Relaxed structures from a DFT study of Rh on W's site in WSe2 (P63/mmc)

They can include metastable forms and reference structures, such as a clean host or a free molecule. Learned potentials proposed many of the starting structures, and made any amorphous part.

A periodic cell (RhSe36W17, charge -1), relaxed in r2SCAN+rVV10:
54
Lattice="9.9001 0 0 4.95 8.5737 0 0 0 13.1509" pbc="T T T"
Se 1.87 0.794 1.451
Se 4.999 0.915 1.605
Se 8.198 0.98 1.598
Se 6.548 3.853 1.643
Se 8.326 6.565 1.623
Se 11.553 6.627 1.639
Se 4.942 6.66 1.634
Se 3.203 3.795 1.677
Se 9.843 3.647 1.87
Rh 10.097 1.369 3.074
W 6.715 7.592 3.237
W 3.299 1.811 3.263
W 6.522 1.987 3.289
W 4.897 4.75 3.301
W 9.929 7.584 3.303
W 13.169 7.66 3.267
W 8.143 4.773 3.39
W 11.466 4.788 3.373
Se 8.347 1.117 4.807
Se 1.704 0.89 4.909
Se 3.231 3.763 4.943
Se 4.957 6.712 4.901
Se 4.968 0.925 4.96
Se 6.499 3.832 5.01
Se 8.259 6.696 4.994
Se 11.593 6.721 4.982
Se 9.836 3.993 5.14
Se 3.295 1.9 8.197
Se 6.596 1.901 8.196
Se 9.897 1.898 8.196
Se 4.938 4.762 8.195
Se 8.241 4.756 8.193
Se 11.543 4.759 8.191
Se 6.593 7.615 8.199
Se 9.898 7.615 8.196
Se 13.195 7.621 8.195
W 1.65 0.95 9.863
W 4.951 0.951 9.859
W 8.251 0.954 9.861
W 3.294 3.812 9.859
W 6.595 3.812 9.86
W 9.899 3.811 9.855
W 4.945 6.668 9.86
W 8.249 6.662 9.857
W 11.55 6.664 9.859
Se 3.299 1.902 11.52
Se 6.595 1.902 11.522
Se 9.897 1.902 11.526
Se 4.938 4.759 11.524
Se 8.247 4.753 11.523
Se 11.539 4.755 11.526
Se 6.596 7.607 11.519
Se 9.895 7.612 11.52
Se 13.193 7.617 11.525

A periodic cell (RhSe36W17, charge -1, atomic moments summing to 1.7 μB), relaxed in r2SCAN+rVV10:
54
Lattice="9.9001 0 0 4.95 8.5737 0 0 0 13.1509" pbc="T T T"
Se 1.804 0.862 1.536
Se 8.11 0.904 1.542
Se 4.954 0.9 1.591
Se 8.299 6.604 1.619
Se 11.515 6.602 1.623
Se 4.956 6.659 1.628
Se 3.258 3.821 1.672
Se 6.616 3.837 1.655
Se 9.884 3.64 1.872
Rh 9.91 1.362 3.057
W 3.361 1.884 3.277
W 6.512 1.915 3.274
W 4.939 4.759 3.299
W 6.68 7.601 3.252
W 9.907 7.584 3.305
W 13.134 7.617 3.252
W 8.216 4.804 3.377
W 11.538 4.805 3.386
Se 8.262 1.019 4.837
Se 1.662 0.973 4.864
Se 4.954 6.711 4.905
Se 4.954 0.914 4.977
Se 3.303 3.795 4.967
Se 6.577 3.805 4.977
Se 8.249 6.711 5.003
Se 11.575 6.72 4.996
Se 9.889 3.988 5.124
Se 3.296 1.9 8.199
Se 6.598 1.9 8.2
Se 9.897 1.899 8.198
Se 4.946 4.761 8.197
Se 8.246 4.756 8.193
Se 11.545 4.757 8.189
Se 6.595 7.617 8.2
Se 9.898 7.616 8.198
Se 13.199 7.618 8.2
W 1.653 0.953 9.863
W 4.954 0.953 9.861
W 8.255 0.954 9.864
W 3.301 3.813 9.859
W 6.602 3.812 9.861
W 9.903 3.812 9.855
W 4.953 6.668 9.862
W 8.253 6.663 9.858
W 11.554 6.664 9.858
Se 3.3 1.903 11.52
Se 6.596 1.901 11.522
Se 9.898 1.902 11.525
Se 4.945 4.757 11.523
Se 8.25 4.754 11.523
Se 11.543 4.755 11.521
Se 6.6 7.612 11.522
Se 9.898 7.61 11.518
Se 13.195 7.613 11.523

A periodic cell (RhSe36W17, charge +1), relaxed in r2SCAN+rVV10:
54
Lattice="9.9001 0 0 4.95 8.5737 0 0 0 13.1509" pbc="T T T"
Se 4.948 0.955 1.605
Se 3.272 3.785 1.64
Se 6.63 3.788 1.633
Se 9.885 3.932 1.616
Se 4.947 6.591 1.596
Se 8.263 6.713 1.561
Se 11.535 6.702 1.593
Se 1.582 0.92 1.71
Se 8.357 0.949 1.731
W 3.311 1.869 3.289
W 6.577 1.886 3.288
Rh 9.943 2.137 3.287
W 4.951 4.729 3.288
W 11.527 4.824 3.287
W 8.235 4.877 3.288
W 6.587 7.456 3.288
W 13.222 7.491 3.286
W 9.884 7.643 3.288
Se 8.357 0.948 4.845
Se 1.583 0.92 4.869
Se 3.272 3.785 4.936
Se 6.631 3.788 4.943
Se 4.949 0.954 4.971
Se 9.886 3.934 4.959
Se 4.946 6.59 4.978
Se 8.263 6.712 5.016
Se 11.537 6.703 4.982
Se 3.295 1.898 8.2
Se 6.6 1.898 8.201
Se 9.898 1.902 8.202
Se 4.948 4.753 8.204
Se 8.246 4.759 8.205
Se 11.549 4.759 8.203
Se 6.596 7.618 8.204
Se 9.899 7.62 8.207
Se 13.2 7.617 8.202
W 1.651 0.954 9.865
W 4.953 0.955 9.864
W 8.255 0.953 9.864
W 3.302 3.806 9.864
W 6.603 3.806 9.865
W 9.903 3.81 9.864
W 4.953 6.665 9.864
W 8.252 6.67 9.864
W 11.556 6.669 9.864
Se 3.296 1.899 11.528
Se 6.6 1.897 11.528
Se 9.898 1.902 11.526
Se 4.947 4.753 11.524
Se 8.247 4.759 11.523
Se 11.549 4.759 11.525
Se 6.596 7.617 11.525
Se 9.901 7.618 11.522
Se 13.201 7.616 11.526

A periodic cell (RhSe36W17, charge +1, atomic moments summing to 1.8 μB), relaxed in r2SCAN+rVV10:
54
Lattice="9.9001 0 0 4.95 8.5737 0 0 0 13.1509" pbc="T T T"
Se 4.968 0.945 1.6
Se 3.273 3.799 1.632
Se 6.582 3.823 1.614
Se 4.951 6.648 1.612
Se 8.276 6.686 1.581
Se 11.545 6.691 1.592
Se 1.66 0.914 1.656
Se 8.328 0.995 1.713
Se 9.871 3.845 1.656
W 3.321 1.872 3.285
W 6.549 1.937 3.286
Rh 10.029 1.982 3.284
W 4.93 4.752 3.284
W 8.185 4.828 3.285
W 11.53 4.807 3.284
W 6.622 7.533 3.283
W 9.908 7.625 3.284
W 13.196 7.554 3.282
Se 1.66 0.913 4.913
Se 8.328 0.994 4.856
Se 3.272 3.8 4.937
Se 9.872 3.845 4.912
Se 4.966 0.944 4.97
Se 6.582 3.824 4.956
Se 4.95 6.649 4.955
Se 8.276 6.687 4.987
Se 11.547 6.692 4.974
Se 3.296 1.901 8.2
Se 6.597 1.901 8.2
Se 9.896 1.902 8.201
Se 4.944 4.759 8.202
Se 8.246 4.76 8.201
Se 11.545 4.76 8.2
Se 6.596 7.618 8.201
Se 9.897 7.62 8.203
Se 13.197 7.62 8.2
W 1.652 0.956 9.86
W 4.954 0.957 9.86
W 8.254 0.957 9.86
W 3.301 3.813 9.86
W 6.603 3.812 9.859
W 9.903 3.813 9.859
W 4.952 6.673 9.86
W 8.253 6.672 9.86
W 11.554 6.672 9.859
Se 3.295 1.902 11.52
Se 6.597 1.902 11.52
Se 9.896 1.903 11.518
Se 4.944 4.759 11.517
Se 8.246 4.76 11.518
Se 11.545 4.761 11.519
Se 6.596 7.619 11.519
Se 9.897 7.619 11.517
Se 13.196 7.62 11.519

A periodic cell (RhSe36W17, charge +3), relaxed in r2SCAN+rVV10:
54
Lattice="9.9001 0 0 4.95 8.5737 0 0 0 13.1509" pbc="T T T"
Se 4.952 0.951 1.617
Se 3.294 3.799 1.632
Se 6.61 3.806 1.625
Se 9.883 3.861 1.648
Se 4.954 6.647 1.613
Se 8.276 6.688 1.574
Se 11.535 6.68 1.603
Se 1.619 0.93 1.694
Se 8.301 0.958 1.692
W 3.309 1.89 3.296
W 6.578 1.903 3.296
Rh 9.914 1.999 3.294
W 4.949 4.752 3.289
W 8.216 4.832 3.292
W 11.547 4.793 3.289
W 6.624 7.519 3.289
W 9.892 7.626 3.291
W 13.191 7.553 3.284
Se 1.623 0.925 4.903
Se 8.298 0.949 4.896
Se 3.291 3.807 4.949
Se 9.886 3.864 4.928
Se 4.951 0.952 4.97
Se 6.611 3.809 4.959
Se 4.95 6.644 4.965
Se 8.274 6.69 5.008
Se 11.538 6.685 4.975
Se 3.298 1.897 8.208
Se 6.598 1.895 8.207
Se 9.899 1.899 8.208
Se 4.948 4.76 8.209
Se 8.251 4.76 8.206
Se 11.546 4.758 8.204
Se 6.599 7.618 8.205
Se 9.896 7.619 8.209
Se 13.199 7.618 8.204
W 1.656 0.955 9.864
W 4.955 0.955 9.865
W 8.256 0.957 9.861
W 3.304 3.814 9.859
W 6.61 3.811 9.857
W 9.905 3.814 9.857
W 4.955 6.676 9.863
W 8.254 6.674 9.861
W 11.556 6.671 9.858
Se 3.294 1.902 11.518
Se 6.599 1.903 11.518
Se 9.897 1.904 11.515
Se 4.949 4.759 11.51
Se 8.248 4.761 11.514
Se 11.546 4.762 11.514
Se 6.598 7.621 11.517
Se 9.899 7.616 11.514
Se 13.193 7.621 11.513

A periodic cell (RhSe36W17, charge -3), relaxed in r2SCAN+rVV10:
54
Lattice="9.9001 0 0 4.95 8.5737 0 0 0 13.1509" pbc="T T T"
Se 1.838 0.898 1.515
Se 4.962 0.898 1.533
Se 8.08 0.928 1.527
Se 3.27 3.846 1.647
Se 6.602 3.869 1.627
Se 8.309 6.591 1.606
Se 11.512 6.599 1.592
Se 4.958 6.695 1.616
Se 9.894 3.579 1.919
Rh 9.905 1.234 3.054
W 6.717 7.633 3.233
W 13.096 7.626 3.237
W 3.441 1.92 3.255
W 6.448 1.959 3.254
W 4.942 4.791 3.282
W 9.919 7.591 3.289
W 8.203 4.802 3.372
W 11.553 4.828 3.367
Se 1.683 1.024 4.822
Se 8.235 1.057 4.802
Se 4.958 6.749 4.888
Se 4.964 0.916 4.998
Se 3.312 3.822 4.951
Se 6.554 3.841 4.972
Se 8.248 6.723 4.984
Se 11.573 6.722 4.997
Se 9.882 3.958 5.113
Se 3.299 1.919 8.182
Se 6.603 1.918 8.18
Se 9.899 1.914 8.175
Se 4.949 4.783 8.174
Se 8.246 4.772 8.172
Se 11.548 4.771 8.163
Se 6.597 7.634 8.181
Se 9.903 7.632 8.18
Se 13.2 7.635 8.177
W 1.653 0.968 9.849
W 4.959 0.97 9.847
W 3.296 3.836 9.845
W 6.601 3.825 9.848
W 9.906 3.828 9.84
W 4.953 6.686 9.849
W 8.252 6.676 9.844
W 11.555 6.668 9.844
W 8.253 0.969 9.85
Se 3.303 1.923 11.51
Se 6.602 1.92 11.517
Se 9.9 1.917 11.517
Se 4.948 4.778 11.517
Se 8.251 4.769 11.515
Se 11.542 4.77 11.521
Se 6.604 7.63 11.515
Se 9.902 7.626 11.508
Se 13.195 7.631 11.517

A periodic cell (RhSe36W17, charge -2, atomic moments summing to 0.9 μB), relaxed in r2SCAN+rVV10:
54
Lattice="9.9001 0 0 4.95 8.5737 0 0 0 13.1509" pbc="T T T"
Se 1.862 0.832 1.495
Se 4.98 0.884 1.566
Se 8.12 0.944 1.576
Se 6.585 3.855 1.648
Se 8.323 6.566 1.622
Se 11.533 6.605 1.62
Se 4.951 6.669 1.639
Se 3.242 3.809 1.672
Se 9.878 3.587 1.916
Rh 9.975 1.274 3.067
W 6.718 7.599 3.241
W 3.393 1.855 3.267
W 6.463 1.955 3.277
W 4.923 4.76 3.299
W 9.925 7.578 3.304
W 13.126 7.631 3.259
W 8.18 4.779 3.392
W 11.518 4.806 3.376
Se 8.279 1.079 4.803
Se 1.698 0.949 4.867
Se 3.279 3.776 4.949
Se 4.961 6.724 4.894
Se 4.965 0.9 4.998
Se 6.532 3.827 4.996
Se 8.258 6.702 4.997
Se 11.582 6.71 5.001
Se 9.862 3.958 5.127
Se 3.299 1.896 8.195
Se 6.6 1.897 8.194
Se 9.9 1.895 8.19
Se 4.945 4.76 8.19
Se 8.248 4.751 8.182
Se 11.545 4.753 8.179
Se 6.596 7.612 8.195
Se 9.901 7.611 8.191
Se 13.2 7.615 8.193
W 9.905 3.808 9.85
W 1.655 0.948 9.859
W 4.956 0.949 9.857
W 8.256 0.951 9.859
W 3.3 3.811 9.855
W 6.603 3.81 9.856
W 4.953 6.666 9.859
W 8.254 6.657 9.853
W 11.556 6.657 9.854
Se 3.301 1.899 11.519
Se 6.599 1.899 11.521
Se 9.9 1.898 11.522
Se 8.252 4.749 11.519
Se 4.944 4.755 11.521
Se 11.543 4.751 11.522
Se 6.602 7.608 11.521
Se 9.899 7.605 11.516
Se 13.195 7.612 11.522

A periodic cell (RhSe36W17, atomic moments summing to 0.9 μB), relaxed in r2SCAN+rVV10:
54
Lattice="9.9001 0 0 4.95 8.5737 0 0 0 13.1509" pbc="T T T"
Se 4.956 0.933 1.563
Se 3.276 3.778 1.644
Se 6.621 3.793 1.639
Se 9.885 3.938 1.599
Se 4.951 6.593 1.597
Se 8.265 6.703 1.578
Se 11.538 6.697 1.605
Se 1.583 0.943 1.738
Se 8.353 0.977 1.758
W 3.37 1.85 3.288
W 6.517 1.878 3.29
Rh 9.946 2.156 3.288
W 4.945 4.728 3.288
W 11.531 4.807 3.288
W 8.231 4.852 3.288
W 6.583 7.468 3.287
W 13.226 7.493 3.286
W 9.884 7.652 3.288
Se 1.583 0.942 4.842
Se 8.352 0.975 4.818
Se 3.275 3.779 4.93
Se 6.621 3.795 4.938
Se 4.952 0.931 5.014
Se 9.884 3.938 4.976
Se 4.95 6.593 4.976
Se 8.264 6.704 4.998
Se 11.541 6.697 4.971
Se 3.296 1.897 8.203
Se 6.6 1.898 8.203
Se 9.898 1.901 8.203
Se 4.947 4.753 8.204
Se 8.246 4.758 8.206
Se 11.549 4.757 8.204
Se 6.596 7.617 8.205
Se 9.899 7.618 8.206
Se 13.2 7.617 8.203
W 1.651 0.954 9.865
W 4.954 0.954 9.864
W 8.257 0.954 9.864
W 3.304 3.807 9.864
W 6.603 3.808 9.865
W 9.904 3.811 9.864
W 4.954 6.666 9.864
W 8.254 6.67 9.864
W 11.556 6.67 9.864
Se 3.296 1.898 11.526
Se 6.6 1.898 11.526
Se 9.897 1.901 11.526
Se 4.946 4.754 11.525
Se 8.246 4.758 11.522
Se 11.549 4.758 11.524
Se 6.595 7.616 11.524
Se 9.9 7.616 11.523
Se 13.2 7.615 11.524

A periodic cell (RhSe36W17, atomic moments summing to 2.6 μB), relaxed in r2SCAN+rVV10:
54
Lattice="9.9001 0 0 4.95 8.5737 0 0 0 13.1509" pbc="T T T"
Se 1.73 0.915 1.624
Se 4.952 0.91 1.606
Se 8.187 0.944 1.631
Se 3.293 3.812 1.638
Se 6.59 3.821 1.631
Se 11.537 6.644 1.613
Se 4.957 6.686 1.64
Se 8.275 6.652 1.597
Se 9.881 3.738 1.723
Rh 9.904 1.555 3.247
W 3.352 1.899 3.291
W 6.527 1.915 3.29
W 4.94 4.767 3.293
W 8.201 4.803 3.305
W 11.562 4.782 3.306
W 6.663 7.601 3.285
W 9.899 7.583 3.294
W 13.155 7.613 3.286
Se 1.712 0.931 4.939
Se 8.209 0.964 4.921
Se 9.882 3.793 4.918
Se 4.956 6.694 4.936
Se 4.953 0.912 4.977
Se 3.301 3.81 4.955
Se 6.584 3.817 4.96
Se 8.267 6.668 4.993
Se 11.547 6.662 4.976
Se 3.297 1.897 8.2
Se 6.597 1.897 8.2
Se 9.897 1.896 8.198
Se 4.946 4.756 8.199
Se 8.248 4.752 8.197
Se 11.545 4.753 8.196
Se 6.597 7.612 8.2
Se 9.898 7.612 8.2
Se 13.196 7.612 8.199
W 1.653 0.949 9.86
W 4.954 0.95 9.86
W 8.255 0.949 9.86
W 3.302 3.808 9.859
W 6.604 3.808 9.859
W 9.903 3.807 9.858
W 4.953 6.666 9.86
W 8.254 6.662 9.859
W 11.554 6.662 9.859
Se 3.297 1.896 11.519
Se 6.597 1.896 11.52
Se 9.897 1.896 11.52
Se 4.946 4.755 11.519
Se 8.249 4.752 11.521
Se 11.545 4.752 11.521
Se 6.598 7.61 11.519
Se 9.898 7.609 11.518
Se 13.196 7.612 11.52

A periodic cell (RhSe36W17, charge +2, atomic moments summing to 0.9 μB), relaxed in r2SCAN+rVV10:
54
Lattice="9.9001 0 0 4.95 8.5737 0 0 0 13.1509" pbc="T T T"
Se 4.944 0.953 1.613
Se 3.28 3.792 1.635
Se 6.616 3.797 1.628
Se 9.885 3.898 1.627
Se 4.946 6.616 1.603
Se 8.266 6.693 1.575
Se 11.527 6.689 1.597
Se 1.583 0.929 1.71
Se 8.322 0.948 1.712
W 3.301 1.883 3.292
W 6.575 1.895 3.292
Rh 9.906 2.082 3.291
W 4.945 4.736 3.288
W 8.23 4.836 3.29
W 11.533 4.803 3.289
W 6.597 7.489 3.288
W 13.197 7.514 3.285
W 9.884 7.633 3.289
Se 1.586 0.926 4.876
Se 8.319 0.943 4.867
Se 3.28 3.796 4.945
Se 4.944 0.952 4.968
Se 6.616 3.797 4.952
Se 9.886 3.9 4.951
Se 4.944 6.614 4.971
Se 8.264 6.695 5.005
Se 11.531 6.693 4.98
Se 3.297 1.898 8.207
Se 6.599 1.897 8.206
Se 9.899 1.9 8.208
Se 4.948 4.757 8.209
Se 8.249 4.76 8.207
Se 11.548 4.758 8.206
Se 6.598 7.618 8.207
Se 9.898 7.619 8.209
Se 13.2 7.617 8.206
W 1.655 0.955 9.866
W 4.955 0.956 9.865
W 8.256 0.956 9.864
W 3.304 3.811 9.864
W 6.608 3.809 9.863
W 9.905 3.813 9.862
W 4.956 6.672 9.865
W 8.255 6.672 9.865
W 11.556 6.671 9.863
Se 3.296 1.901 11.524
Se 6.6 1.9 11.523
Se 9.898 1.903 11.52
Se 4.949 4.756 11.518
Se 8.248 4.76 11.52
Se 11.547 4.76 11.52
Se 6.598 7.619 11.523
Se 9.9 7.617 11.52
Se 13.197 7.618 11.521

A periodic cell (RhSe36W17, charge +1), relaxed in r2SCAN+rVV10:
54
Lattice="9.9001 0 0 4.95 8.5737 0 0 0 13.1509" pbc="T T T"
Se 8.294 6.706 1.532
Se 4.965 0.948 1.604
Se 3.288 3.804 1.64
Se 6.61 3.812 1.618
Se 4.958 6.647 1.607
Se 11.543 6.692 1.596
Se 1.666 0.895 1.687
Se 9.866 3.896 1.66
Se 8.357 0.993 1.75
W 3.336 1.878 3.288
W 6.553 1.931 3.29
Rh 10.043 2.038 3.289
W 4.961 4.76 3.287
W 11.543 4.819 3.285
W 8.168 4.904 3.287
W 6.657 7.457 3.288
W 13.208 7.532 3.285
W 9.893 7.624 3.287
Se 8.354 0.995 4.827
Se 1.666 0.895 4.889
Se 3.287 3.805 4.933
Se 9.871 3.896 4.91
Se 4.962 0.946 4.973
Se 6.611 3.814 4.96
Se 4.956 6.646 4.966
Se 8.296 6.704 5.043
Se 11.546 6.691 4.975
Se 3.307 1.908 8.202
Se 6.61 1.909 8.203
Se 9.91 1.909 8.203
Se 4.956 4.764 8.204
Se 8.257 4.766 8.204
Se 11.559 4.767 8.202
Se 6.608 7.625 8.205
Se 9.911 7.628 8.207
Se 13.209 7.626 8.202
W 1.664 0.964 9.863
W 4.966 0.966 9.862
W 8.268 0.964 9.862
W 3.313 3.818 9.863
W 6.614 3.819 9.863
W 9.916 3.82 9.861
W 4.964 6.677 9.862
W 8.266 6.679 9.862
W 11.568 6.678 9.863
Se 3.308 1.908 11.523
Se 6.61 1.908 11.522
Se 9.909 1.91 11.522
Se 4.956 4.765 11.521
Se 8.258 4.767 11.519
Se 11.558 4.766 11.522
Se 6.607 7.624 11.52
Se 9.912 7.626 11.518
Se 13.21 7.626 11.521

A periodic cell (RhSe36W17, atomic moments summing to 0.8 μB), relaxed in r2SCAN+rVV10:
54
Lattice="9.9001 0 0 4.95 8.5737 0 0 0 13.1509" pbc="T T T"
Se 1.631 0.867 1.602
Se 4.956 0.961 1.601
Se 3.245 3.772 1.632
Se 6.638 3.786 1.64
Se 9.887 3.935 1.592
Se 4.938 6.561 1.572
Se 8.258 6.69 1.575
Se 11.53 6.704 1.584
Se 8.38 0.919 1.713
W 6.553 7.48 3.246
W 3.277 1.846 3.257
W 6.612 1.862 3.272
Rh 9.735 2.263 3.343
W 4.929 4.708 3.271
W 8.278 4.844 3.293
W 11.494 4.813 3.278
W 13.227 7.477 3.267
W 9.884 7.647 3.27
Se 1.512 0.94 4.785
Se 8.329 0.912 4.865
Se 4.943 0.963 4.934
Se 3.248 3.761 4.908
Se 6.62 3.783 4.92
Se 9.887 3.998 5.027
Se 4.949 6.57 4.952
Se 8.236 6.725 4.964
Se 11.539 6.714 4.962
Se 3.296 1.899 8.189
Se 6.601 1.899 8.19
Se 9.901 1.903 8.191
Se 4.949 4.754 8.192
Se 8.247 4.763 8.194
Se 11.552 4.761 8.192
Se 6.599 7.621 8.192
Se 9.898 7.62 8.194
Se 13.202 7.618 8.192
W 1.656 0.956 9.854
W 4.955 0.958 9.851
W 8.258 0.956 9.851
W 3.306 3.808 9.851
W 6.606 3.809 9.851
W 9.906 3.814 9.851
W 4.958 6.668 9.851
W 8.254 6.674 9.854
W 11.558 6.673 9.851
Se 3.299 1.9 11.516
Se 6.602 1.899 11.514
Se 9.899 1.904 11.513
Se 4.95 4.753 11.511
Se 8.248 4.76 11.51
Se 11.552 4.761 11.51
Se 6.598 7.619 11.515
Se 9.902 7.62 11.512
Se 13.203 7.617 11.511

A periodic cell (RhSe36W17, atomic moments summing to 0.8 μB), relaxed in r2SCAN+rVV10:
54
Lattice="9.9001 0 0 4.95 8.5737 0 0 0 13.1509" pbc="T T T"
Se 1.805 0.909 1.565
Se 4.992 0.947 1.582
Se 3.288 3.834 1.622
Se 6.553 3.879 1.597
Se 4.957 6.742 1.63
Se 8.306 6.665 1.58
Se 11.569 6.706 1.581
Se 8.27 1.058 1.709
Se 9.885 3.729 1.743
Rh 10.089 1.692 3.26
W 3.376 1.895 3.279
W 6.5 2.014 3.287
W 4.936 4.812 3.276
W 8.142 4.822 3.294
W 11.555 4.835 3.258
W 6.7 7.628 3.265
W 9.935 7.616 3.277
W 13.166 7.648 3.285
Se 1.765 0.928 4.943
Se 8.266 1.058 4.863
Se 3.278 3.833 4.919
Se 9.862 3.79 4.887
Se 4.966 6.742 4.921
Se 4.986 0.938 4.981
Se 6.543 3.884 4.972
Se 8.296 6.684 4.975
Se 11.558 6.679 4.971
Se 3.299 1.907 8.193
Se 6.598 1.908 8.191
Se 9.9 1.905 8.189
Se 4.943 4.766 8.191
Se 8.248 4.761 8.19
Se 11.545 4.762 8.19
Se 6.598 7.62 8.193
Se 9.9 7.622 8.193
Se 13.196 7.624 8.188
W 1.653 0.957 9.854
W 4.954 0.959 9.853
W 8.254 0.959 9.852
W 3.299 3.818 9.854
W 6.601 3.818 9.854
W 9.902 3.813 9.853
W 4.949 6.676 9.853
W 8.253 6.671 9.852
W 11.554 6.671 9.854
Se 3.299 1.906 11.514
Se 6.6 1.907 11.515
Se 9.899 1.904 11.516
Se 4.944 4.767 11.515
Se 8.249 4.761 11.516
Se 11.543 4.762 11.519
Se 6.598 7.619 11.514
Se 9.899 7.62 11.512
Se 13.197 7.625 11.516

A periodic cell (RhSe36W17, charge -1), relaxed in r2SCAN+rVV10:
54
Lattice="9.9001 0 0 4.95 8.5737 0 0 0 13.1509" pbc="T T T"
Se 9.866 3.989 1.549
Se 8.293 6.697 1.539
Se 1.775 0.837 1.554
Se 5.032 0.958 1.635
Se 3.31 3.818 1.634
Se 11.592 6.743 1.633
Se 6.608 3.777 1.661
Se 4.924 6.681 1.659
Se 8.449 1.062 1.931
Rh 10.41 2.206 3.08
W 3.328 1.844 3.25
W 11.509 4.823 3.248
W 4.957 4.762 3.304
W 8.169 4.897 3.281
W 6.668 7.479 3.28
W 9.891 7.619 3.295
W 6.573 1.905 3.38
W 13.192 7.586 3.38
Se 1.608 0.904 4.833
Se 9.842 3.814 4.838
Se 3.261 3.79 4.902
Se 4.912 0.944 4.978
Se 6.61 3.826 4.977
Se 11.519 6.642 4.979
Se 4.968 6.658 4.98
Se 8.285 6.694 5.026
Se 8.096 0.856 5.151
Se 3.299 1.906 8.193
Se 6.604 1.905 8.187
Se 9.903 1.906 8.193
Se 4.949 4.761 8.196
Se 8.252 4.761 8.195
Se 11.551 4.762 8.192
Se 6.6 7.624 8.195
Se 9.904 7.625 8.195
Se 13.202 7.625 8.187
W 1.658 0.96 9.858
W 4.96 0.964 9.853
W 8.257 0.959 9.851
W 3.306 3.814 9.856
W 6.607 3.813 9.857
W 9.909 3.817 9.857
W 4.955 6.675 9.855
W 8.257 6.675 9.854
W 11.563 6.674 9.854
Se 3.303 1.905 11.521
Se 6.605 1.903 11.518
Se 9.9 1.905 11.52
Se 4.95 4.763 11.517
Se 8.25 4.764 11.514
Se 11.553 4.765 11.519
Se 6.6 7.62 11.515
Se 9.906 7.623 11.512
Se 13.202 7.625 11.517

A periodic cell (RhSe36W17, charge -2, atomic moments summing to 0.8 μB), relaxed in r2SCAN+rVV10:
54
Lattice="9.9001 0 0 4.95 8.5737 0 0 0 13.1509" pbc="T T T"
Se 4.986 0.903 1.539
Se 1.801 0.906 1.563
Se 8.184 0.992 1.61
Se 3.274 3.811 1.631
Se 6.582 3.848 1.603
Se 8.299 6.636 1.58
Se 4.965 6.705 1.629
Se 11.559 6.655 1.585
Se 9.887 3.773 1.67
Rh 9.962 1.252 3.224
W 3.421 1.869 3.261
W 6.48 1.952 3.264
W 4.939 4.773 3.267
W 8.198 4.788 3.288
W 11.525 4.808 3.283
W 6.73 7.623 3.257
W 9.929 7.595 3.269
W 13.132 7.648 3.26
Se 1.772 0.929 4.928
Se 8.21 1.017 4.882
Se 3.28 3.805 4.91
Se 6.571 3.844 4.941
Se 4.965 6.714 4.894
Se 4.982 0.905 4.989
Se 9.884 3.845 4.954
Se 8.288 6.662 4.96
Se 11.568 6.674 4.954
Se 3.304 1.916 8.175
Se 6.603 1.917 8.175
Se 9.903 1.915 8.169
Se 4.949 4.776 8.171
Se 8.254 4.768 8.166
Se 11.548 4.769 8.164
Se 6.601 7.627 8.174
Se 9.905 7.628 8.176
Se 13.201 7.631 8.171
W 1.657 0.965 9.838
W 4.958 0.967 9.84
W 8.258 0.967 9.838
W 3.302 3.826 9.838
W 6.606 3.827 9.838
W 9.906 3.825 9.837
W 4.954 6.683 9.838
W 8.255 6.673 9.837
W 11.558 6.673 9.838
Se 3.303 1.915 11.503
Se 6.604 1.916 11.503
Se 9.904 1.914 11.505
Se 4.949 4.774 11.504
Se 8.255 4.767 11.508
Se 11.547 4.768 11.51
Se 6.603 7.627 11.502
Se 9.902 7.624 11.499
Se 13.2 7.63 11.505

A periodic cell (RhSe36W17, charge -3), relaxed in r2SCAN+rVV10:
54
Lattice="9.9001 0 0 4.95 8.5737 0 0 0 13.1509" pbc="T T T"
Se 1.769 0.946 1.637
Se 4.961 0.891 1.555
Se 8.147 0.979 1.643
Se 3.292 3.823 1.636
Se 6.578 3.841 1.618
Se 8.28 6.645 1.587
Se 11.541 6.631 1.6
Se 9.875 3.762 1.675
Se 4.957 6.712 1.655
Rh 9.901 1.189 3.281
W 3.437 1.909 3.289
W 6.447 1.939 3.287
W 4.938 4.777 3.285
W 8.2 4.801 3.289
W 11.553 4.786 3.295
W 6.728 7.621 3.286
W 9.906 7.572 3.288
W 13.097 7.624 3.286
Se 1.763 0.948 4.934
Se 8.151 0.987 4.92
Se 3.299 3.824 4.945
Se 9.876 3.774 4.915
Se 4.958 6.713 4.919
Se 4.959 0.887 5.02
Se 6.578 3.842 4.952
Se 8.277 6.648 4.987
Se 11.543 6.638 4.977
Se 3.3 1.907 8.201
Se 6.6 1.906 8.201
Se 9.898 1.906 8.195
Se 4.945 4.768 8.192
Se 8.25 4.757 8.187
Se 11.542 4.756 8.181
Se 6.596 7.615 8.196
Se 9.902 7.618 8.201
Se 13.195 7.618 8.196
W 1.655 0.952 9.863
W 4.956 0.961 9.867
W 8.254 0.956 9.863
W 3.295 3.821 9.863
W 6.603 3.817 9.863
W 9.903 3.822 9.864
W 4.953 6.673 9.864
W 8.25 6.661 9.861
W 11.556 6.652 9.864
Se 3.297 1.907 11.529
Se 6.603 1.905 11.532
Se 9.899 1.904 11.528
Se 4.945 4.765 11.532
Se 8.248 4.757 11.538
Se 11.54 4.756 11.544
Se 6.6 7.616 11.53
Se 9.899 7.612 11.525
Se 13.194 7.619 11.531
